Relaxed structures: Ba2CaOsO6

The amount of N in Ba2CaOsO6 was varied, by putting it in place of one O atom in cells of 20 and 10 atoms. In each cell the atoms and the lattice relaxed.

Ba2CaOsO6 (Fm-3m), spin-polarized, relaxed in PBE (VASP):
{"group": "Fm-3m", "cell": {"a": 8.441}, "sites": [["Ba", "8c", 0.25, 0.25, 0.25], ["Ca", "4b", 0, 0, 0.5], ["O", "24e", 0, 0, 0.2301], ["Os", "4a", 0, 0, 0]]}

Ba2CaOsO6 (Fm-3m), spin-polarized, relaxed in PBEsol (SIESTA):
{"group": "Fm-3m", "cell": {"a": 8.306}, "sites": [["Ba", "8c", 0.25, 0.25, 0.25], ["Ca", "4b", 0, 0, 0.5], ["O", "24e", 0, 0, 0.2308], ["Os", "4a", 0, 0, 0]]}

N substituting for O in Ba2CaOsO6 (Fm-3m), 8.33% N, spin-polarized, relaxed in PBE (VASP):
20
Lattice="-4.2194 0 4.242 -4.2194 0 -4.242 0 -8.451 0" pbc="T T T"
Os -4.219 0 -4.238
O -4.219 0 -2.3
N -4.219 -4.225 -1.847
Os -4.219 -4.225 -0.098
O -6.504 0 -0.009
Ca -4.219 0 -0.047
O -1.934 0 -0.009
O -4.219 -6.179 0.082
O -6.169 -4.225 0.101
O -2.27 -4.225 0.101
O -4.219 -2.272 0.082
O -4.219 -4.225 1.952
Ba -6.237 -6.356 2.067
Ba -2.202 -6.356 2.067
Ba -6.237 -2.095 2.067
Ba -2.202 -2.095 2.067
O -4.219 0 2.271
O -4.219 -6.505 4.239
Ca -4.219 -4.225 4.182
O -4.219 -1.946 4.239

N substituting for O in Ba2CaOsO6 (Fm-3m), 8.33% N, spin-polarized, relaxed in PBEsol (SIESTA):
20
Lattice="-4.1527 0 4.1698 -4.1527 0 -4.1698 0 -8.3218 0" pbc="T T T"
Os -4.153 0 -4.162
O -4.153 0 -2.249
N -4.153 -4.161 -1.849
Os -4.153 -4.161 -0.1
O 0 -6.401 0
O 0 -1.92 0
O -6.396 0 -0.002
Ca -4.153 0 -0.025
O -1.91 0 -0.002
O -4.153 -6.091 0.06
O -6.08 -4.161 0.078
O -2.226 -4.161 0.078
O -4.153 -2.231 0.06
O -4.153 -4.161 1.903
Ba -6.167 -6.252 2.051
Ba -2.139 -6.252 2.051
Ba -6.167 -2.069 2.051
Ba -2.139 -2.069 2.051
O -4.153 0 2.239
Ca -4.153 -4.161 4.105

N substituting for O in Ba2CaOsO6 (Fm-3m), 16.7% N, spin-polarized, relaxed in PBE (VASP):
10
Lattice="0 4.2379 4.2376 4.2379 0 4.2376 4.2379 4.2379 0" pbc="T T T"
O 4.238 4.238 1.925
Ba 2.119 2.119 1.987
Ca 4.238 4.238 4.132
O 4.238 1.965 4.331
O 1.965 4.238 4.331
O 6.511 4.238 4.331
O 4.238 6.511 4.331
Ba 6.357 6.357 6.224
N 4.238 4.238 6.635
Os 4.238 4.238 8.386

N substituting for O in Ba2CaOsO6 (Fm-3m), 16.7% N, spin-polarized, relaxed in PBEsol (SIESTA):
10
Lattice="0 4.1668 4.1679 4.1668 0 4.1679 4.1668 4.1668 0" pbc="T T T"
O 4.167 4.167 1.888
Ba 2.083 2.083 2.011
Ca 4.167 4.167 4.079
O 4.167 1.935 4.238
O 1.935 4.167 4.238
O 6.398 4.167 4.238
O 4.167 6.398 4.238
Ba 6.25 6.25 6.179
N 4.167 4.167 6.492
Os 4.167 4.167 8.245
